Crystal record: La4PtSeS2 (Imma)

This crystal was built from La4PtSeS2 (P2/m) by rearranging the S and Se atoms into a pattern of space group Imma.

Method
Our DFT code relaxed the cell in r2SCAN, with our DFT code's soft PAW datasets, plane waves to 500 eV, Gaussian smearing of 0.1 eV. That geometry also served for the hybrid HSE06 (our DFT code). A copy was also relaxed with PBEsol (our DFT code).

Computing times, on virtual CPUs of a shared AMD EPYC server
Method | k-points | One run
r2SCAN (our DFT code) | 5×5×5 | 79 s on 2 CPUs
r2SCAN (VASP) | 5×5×5 | not given
PBEsol (our DFT code) | 5×5×5 | 1.7 min on 1 CPU
MS0 (VASP) | 5×5×5 | not given
r2SCAN+SOC (our DFT code) | 5×5×5 | 1.9 min on 4 CPUs
HSE06 (our DFT code) | 5×5×5 | 54 s on 12 CPUs
HISS+SOC (our DFT code) | 5×5×5 | 7.4 min on 16 CPUs
One run is the wall time to compute the 16-atom cell from scratch, at fixed geometry with those k-points, plus any analysis of its bands, orbitals and charges, which differs between methods.

The formation energy's elemental references include the S8 molecule. HSE06 tends to make a metal's bands too wide and its moments too large, so a GGA is often nearer to measurement. The density of states is a broadened average over interpolated bands, and can be 20% or more from the value at the Fermi level itself.

Structure
The crystal is orthorhombic (Imma). Its primitive cell in fractional coordinates:
a, b, c = 8.358, 8.527, 8.527 Å; α, β, γ = 119.97°, 119.35°, 60.65°
S 0.5 0.5 0
S 0 0.5 0.5
S 0.5 0.5 0.5
S 0 0 0.5
Se 0 0.5 0
Se 0.5 0 0.5
La 0.2448 0.2552 0.7448
La 0.7448 0.2552 0.7448
La 0.7552 0.7448 0.2552
La 0.2552 0.7448 0.2552
La 0.75 0.2409 0.2409
La 0.25 0.2423 0.2423
La 0.75 0.7577 0.7577
La 0.25 0.7591 0.7591
Pt 0 0 0
Pt 0.5 0 0

Properties
Formation energy (eV/atom): r2SCAN gives −2.066, PBEsol gives −1.839
Volume per atom (Å³): r2SCAN gives 27.13, PBEsol gives 25.88
Bulk modulus (GPa): PBEsol gives 80
Density of states within 0.4 eV of E_F (states/eV per atom): r2SCAN gives 0.66, HSE06 gives 0.51, PBEsol gives 0.64
Shear modulus (GPa): PBEsol gives 34

It has no band gap in r2SCAN. It has none in HSE06 or HISS+SOC either.

Stability
At 0 K, PBEsol finds no imaginary vibration at the zone centre. In r2SCAN another ordering, of space group Cmmm, lies 14 meV/atom lower.